Computed properties of HfTiO2 (P-6)

The starting structure is that of TiO (P-62m), with half of the Ti replaced by Hf in one ordered arrangement.

How was it computed?
We optimised the atoms and lattice with plane-wave PBE in Quantum ESPRESSO, keeping the symmetry. For comparison we relaxed it with the machine-learned potential SevenNet-l3i5.

Computing times, on virtual CPUs of a shared server
Method | k-points | One run
PBE (Quantum ESPRESSO) | 7×7×5 | 2 min on 8 CPUs
TPSS (VASP) | 7×7×5 | not given
SevenNet-l3i5 | n/a | under 1 s on 1 CPU
One run is the wall time to compute the 12-atom cell from scratch, at fixed geometry with those k-points, plus any analysis of its bands, orbitals and charges, which differs between methods.

The density of states is a broadened average over interpolated bands, and can be 20% or more from the value at the Fermi level itself.

Where are the atoms?
Hexagonal, P-6 (No. 174), with a = 5.134 Å, c = 6.110 Å
O 3j (0.0032, 0.3969, 0), 3k (0.0034, 0.4090, 1/2)
Ti 2h (1/3, 2/3, 0.246), 1a (0, 0, 0)
Hf 2i (2/3, 1/3, 0.247), 1b (0, 0, 1/2)

What is known of its stability?
At 0 K, SevenNet-l3i5 finds no imaginary vibration in a supercell of 48 atoms.

What does the calculation predict?
Formation energy (eV/atom): PBE gives −2.544, SevenNet-l3i5 gives −2.491
Volume per atom (Å³): PBE gives 11.62, SevenNet-l3i5 gives 11.25
Bulk modulus (GPa): SevenNet-l3i5 gives 218
Density of states within 0.4 eV of E_F (states/eV per atom): PBE gives 0.17

It has no band gap in PBE.